Relaxed structures: SrIrSi

In SrIrSi, every Ir atom was replaced by Co, Ni or Cu. Each began in the structure of SrIrSi, and the atoms and the lattice relaxed within its symmetry.

SrIrSi (P4/nmm), relaxed in LDA (VASP) (doubtful: it relaxed to a cell whose proportions differ from the given one's by over 8%):
{"group": "P4/nmm", "origin": 2, "cell": {"a": 4.076, "c": 7.991}, "sites": [["Ir", "2a", 0.25, 0.75, 0], ["Si", "2c", 0.25, 0.25, 0.1572], ["Sr", "2c", 0.25, 0.25, 0.6804]]}

SrIrSi (P4/nmm), relaxed in TPSS (VASP):
{"group": "P4/nmm", "origin": 2, "cell": {"a": 4.108, "c": 8.523}, "sites": [["Ir", "2a", 0.25, 0.75, 0], ["Si", "2c", 0.25, 0.25, 0.1473], ["Sr", "2c", 0.25, 0.25, 0.6908]]}

SrIrSi (P4/nmm), relaxed in MS-B86bl (VASP):
{"group": "P4/nmm", "origin": 2, "cell": {"a": 4.092, "c": 8.954}, "sites": [["Ir", "2a", 0.25, 0.75, 0], ["Si", "2c", 0.25, 0.25, 0.1388], ["Sr", "2c", 0.25, 0.25, 0.6989]]}

SrIrSi (P4/nmm), relaxed in HSE06 (our DFT code):
{"group": "P4/nmm", "origin": 2, "cell": {"a": 4.082, "c": 8.798}, "sites": [["Ir", "2a", 0.25, 0.75, 0], ["Si", "2c", 0.25, 0.25, 0.1392], ["Sr", "2c", 0.25, 0.25, 0.6949]]}

SrIrSi (P4/nmm), relaxed in HSE12s (our DFT code):
{"group": "P4/nmm", "origin": 2, "cell": {"a": 4.075, "c": 8.825}, "sites": [["Ir", "2a", 0.25, 0.75, 0], ["Si", "2c", 0.25, 0.25, 0.1376], ["Sr", "2c", 0.25, 0.25, 0.6958]]}

SrCoSi (P4/nmm), relaxed in LDA (VASP):
{"group": "P4/nmm", "origin": 2, "cell": {"a": 3.839, "c": 8.615}, "sites": [["Co", "2a", 0.25, 0.75, 0], ["Si", "2c", 0.25, 0.25, 0.1309], ["Sr", "2c", 0.25, 0.25, 0.6935]]}

SrCoSi (P4/nmm), relaxed in TPSS (VASP):
{"group": "P4/nmm", "origin": 2, "cell": {"a": 3.901, "c": 8.879}, "sites": [["Co", "2a", 0.25, 0.75, 0], ["Si", "2c", 0.25, 0.25, 0.1278], ["Sr", "2c", 0.25, 0.25, 0.6992]]}

SrCoSi (P4/nmm), relaxed in MS-B86bl (VASP):
{"group": "P4/nmm", "origin": 2, "cell": {"a": 3.909, "c": 9.131}, "sites": [["Co", "2a", 0.25, 0.75, 0], ["Si", "2c", 0.25, 0.25, 0.1231], ["Sr", "2c", 0.25, 0.25, 0.704]]}

SrCoSi (P4/nmm), relaxed in HSE06 (our DFT code):
{"group": "P4/nmm", "origin": 2, "cell": {"a": 3.896, "c": 8.986}, "sites": [["Co", "2a", 0.25, 0.75, 0], ["Si", "2c", 0.25, 0.25, 0.1193], ["Sr", "2c", 0.25, 0.25, 0.7022]]}

SrCoSi (P4/nmm), relaxed in HSE12s (our DFT code):
{"group": "P4/nmm", "origin": 2, "cell": {"a": 3.921, "c": 8.907}, "sites": [["Co", "2a", 0.25, 0.75, 0], ["Si", "2c", 0.25, 0.25, 0.1158], ["Sr", "2c", 0.25, 0.25, 0.7048]]}

SrNiSi (P4/nmm), relaxed in LDA (VASP):
{"group": "P4/nmm", "origin": 2, "cell": {"a": 3.933, "c": 8.381}, "sites": [["Ni", "2a", 0.25, 0.75, 0], ["Si", "2c", 0.25, 0.25, 0.1326], ["Sr", "2c", 0.25, 0.25, 0.695]]}

SrNiSi (P4/nmm), relaxed in TPSS (VASP):
{"group": "P4/nmm", "origin": 2, "cell": {"a": 3.999, "c": 8.694}, "sites": [["Ni", "2a", 0.25, 0.75, 0], ["Si", "2c", 0.25, 0.25, 0.1284], ["Sr", "2c", 0.25, 0.25, 0.7016]]}

SrNiSi (P4/nmm), relaxed in MS-B86bl (VASP):
{"group": "P4/nmm", "origin": 2, "cell": {"a": 4.011, "c": 8.929}, "sites": [["Ni", "2a", 0.25, 0.75, 0], ["Si", "2c", 0.25, 0.25, 0.1234], ["Sr", "2c", 0.25, 0.25, 0.7056]]}

SrNiSi (P4/nmm), relaxed in HSE06 (our DFT code):
{"group": "P4/nmm", "origin": 2, "cell": {"a": 3.992, "c": 8.858}, "sites": [["Ni", "2a", 0.25, 0.75, 0], ["Si", "2c", 0.25, 0.25, 0.1213], ["Sr", "2c", 0.25, 0.25, 0.7015]]}

SrNiSi (P4/nmm), relaxed in HSE12s (our DFT code):
{"group": "P4/nmm", "origin": 2, "cell": {"a": 4.061, "c": 8.744}, "sites": [["Ni", "2a", 0.25, 0.75, 0], ["Si", "2c", 0.25, 0.25, 0.1122], ["Sr", "2c", 0.25, 0.25, 0.7075]]}

SrCuSi (P4/nmm), relaxed in r2SCAN (our DFT code):
{"group": "P4/nmm", "origin": 2, "cell": {"a": 4.291, "c": 7.053}, "sites": [["Cu", "2a", 0.25, 0.75, 0], ["Si", "2c", 0.25, 0.25, 0.1722], ["Sr", "2c", 0.25, 0.25, 0.679]]}

SrCuSi (P4/nmm), relaxed in PBEsol (our DFT code):
{"group": "P4/nmm", "origin": 2, "cell": {"a": 4.241, "c": 7.005}, "sites": [["Cu", "2a", 0.25, 0.75, 0], ["Si", "2c", 0.25, 0.25, 0.1726], ["Sr", "2c", 0.25, 0.25, 0.6766]]}

SrCuSi (P4/nmm), relaxed in LDA (VASP):
{"group": "P4/nmm", "origin": 2, "cell": {"a": 4.207, "c": 6.891}, "sites": [["Cu", "2a", 0.25, 0.75, 0], ["Si", "2c", 0.25, 0.25, 0.1734], ["Sr", "2c", 0.25, 0.25, 0.6744]]}

SrCuSi (P4/nmm), relaxed in TPSS (VASP):
{"group": "P4/nmm", "origin": 2, "cell": {"a": 4.286, "c": 7.057}, "sites": [["Cu", "2a", 0.25, 0.75, 0], ["Si", "2c", 0.25, 0.25, 0.1738], ["Sr", "2c", 0.25, 0.25, 0.6792]]}

SrCuSi (P4/nmm), relaxed in MS-B86bl (VASP):
{"group": "P4/nmm", "origin": 2, "cell": {"a": 4.291, "c": 7.168}, "sites": [["Cu", "2a", 0.25, 0.75, 0], ["Si", "2c", 0.25, 0.25, 0.1705], ["Sr", "2c", 0.25, 0.25, 0.6807]]}

SrCuSi (P4/nmm), relaxed in HSE06 (our DFT code):
{"group": "P4/nmm", "origin": 2, "cell": {"a": 4.332, "c": 7.008}, "sites": [["Cu", "2a", 0.25, 0.75, 0], ["Si", "2c", 0.25, 0.25, 0.174], ["Sr", "2c", 0.25, 0.25, 0.6789]]}

SrCuSi (P4/nmm), relaxed in HSE12s (our DFT code):
{"group": "P4/nmm", "origin": 2, "cell": {"a": 4.349, "c": 6.997}, "sites": [["Cu", "2a", 0.25, 0.75, 0], ["Si", "2c", 0.25, 0.25, 0.1753], ["Sr", "2c", 0.25, 0.25, 0.6791]]}

SrCuSi (P4/nmm), held on the lattice of SrIrSi, relaxed in r2SCAN (our DFT code):
{"group": "P4/nmm", "origin": 2, "cell": {"a": 4.096, "c": 8.804}, "sites": [["Cu", "2a", 0.25, 0.75, 0], ["Si", "2c", 0.25, 0.25, 0.1398], ["Sr", "2c", 0.25, 0.25, 0.7091]]}

SrCuSi (P4/nmm), held on the lattice of SrIrSi, relaxed in PBEsol (our DFT code):
{"group": "P4/nmm", "origin": 2, "cell": {"a": 4.082, "c": 8.318}, "sites": [["Cu", "2a", 0.25, 0.75, 0], ["Si", "2c", 0.25, 0.25, 0.1496], ["Sr", "2c", 0.25, 0.25, 0.6992]]}

SrCuSi (P4/nmm), held on the lattice of SrIrSi, relaxed in LDA (VASP) (doubtful: it relaxed to a cell whose proportions differ from the given one's by over 8%):
{"group": "P4/nmm", "origin": 2, "cell": {"a": 4.076, "c": 7.991}, "sites": [["Cu", "2a", 0.25, 0.75, 0], ["Si", "2c", 0.25, 0.25, 0.1543], ["Sr", "2c", 0.25, 0.25, 0.6939]]}

SrCuSi (P4/nmm), held on the lattice of SrIrSi, relaxed in TPSS (VASP):
{"group": "P4/nmm", "origin": 2, "cell": {"a": 4.108, "c": 8.526}, "sites": [["Cu", "2a", 0.25, 0.75, 0], ["Si", "2c", 0.25, 0.25, 0.1477], ["Sr", "2c", 0.25, 0.25, 0.7037]]}

SrCuSi (P4/nmm), held on the lattice of SrIrSi, relaxed in MS-B86bl (VASP):
{"group": "P4/nmm", "origin": 2, "cell": {"a": 4.092, "c": 8.958}, "sites": [["Cu", "2a", 0.25, 0.75, 0], ["Si", "2c", 0.25, 0.25, 0.1382], ["Sr", "2c", 0.25, 0.25, 0.7112]]}

SrCuSi (P4/nmm), held on the lattice of SrIrSi, relaxed in HSE06 (our DFT code):
{"group": "P4/nmm", "origin": 2, "cell": {"a": 4.082, "c": 8.798}, "sites": [["Cu", "2a", 0.25, 0.75, 0], ["Si", "2c", 0.25, 0.25, 0.1416], ["Sr", "2c", 0.25, 0.25, 0.7086]]}

SrCuSi (P4/nmm), held on the lattice of SrIrSi, relaxed in HSE12s (our DFT code):
{"group": "P4/nmm", "origin": 2, "cell": {"a": 4.075, "c": 8.825}, "sites": [["Cu", "2a", 0.25, 0.75, 0], ["Si", "2c", 0.25, 0.25, 0.1422], ["Sr", "2c", 0.25, 0.25, 0.7086]]}
